Relaxed structures: PdNiGe2

Biaxial strain was applied to PdNiGe2 in the (001) plane. Positive strain is tensile. Indices refer to the conventional cell of the ordered crystal (Pmn21). The atoms and the rest of the lattice relaxed, so that the only stress is the imposed one.

PdNiGe2 (Pmn21), -1.2% biaxial strain in the (001) plane, relaxed in PBEsol (VASP):
{"group": "Pmn2_1", "cell": {"a": 3.476, "b": 5.47, "c": 6.067}, "sites": [["Ge", "2a", 0, 0.4244, 0.0851], ["Ge", "2a", 0, 0.944, 0.4167], ["Ni", "2a", 0, 0.753, 0.8099], ["Pd", "2a", 0, 0.2607, 0.6883]]}

PdNiGe2 (Pmn21), -2.4% biaxial strain in the (001) plane, relaxed in PBEsol (VASP):
{"group": "Pmn2_1", "cell": {"a": 3.434, "b": 5.404, "c": 6.164}, "sites": [["Ge", "2a", 0, 0.4233, 0.082], ["Ge", "2a", 0, 0.9456, 0.4184], ["Ni", "2a", 0, 0.7523, 0.8097], ["Pd", "2a", 0, 0.26, 0.6898]]}

PdNiGe2 (Pmn21), -3.6% biaxial strain in the (001) plane, relaxed in PBEsol (VASP):
{"group": "Pmn2_1", "cell": {"a": 3.392, "b": 5.337, "c": 6.267}, "sites": [["Ge", "2a", 0, 0.4223, 0.0791], ["Ge", "2a", 0, 0.9477, 0.42], ["Ni", "2a", 0, 0.7513, 0.8093], ["Pd", "2a", 0, 0.2591, 0.6915]]}

PdNiGe2 (Pmn21), -3.6% biaxial strain in the (001) plane, other dimensions held, relaxed in PBEsol (VASP):
{"group": "Pmn2_1", "cell": {"a": 3.392, "b": 5.337, "c": 5.979}, "sites": [["Ge", "2a", 0, 0.4192, 0.0841], ["Ge", "2a", 0, 0.9402, 0.4181], ["Ni", "2a", 0, 0.7556, 0.8123], ["Pd", "2a", 0, 0.2632, 0.6855]]}
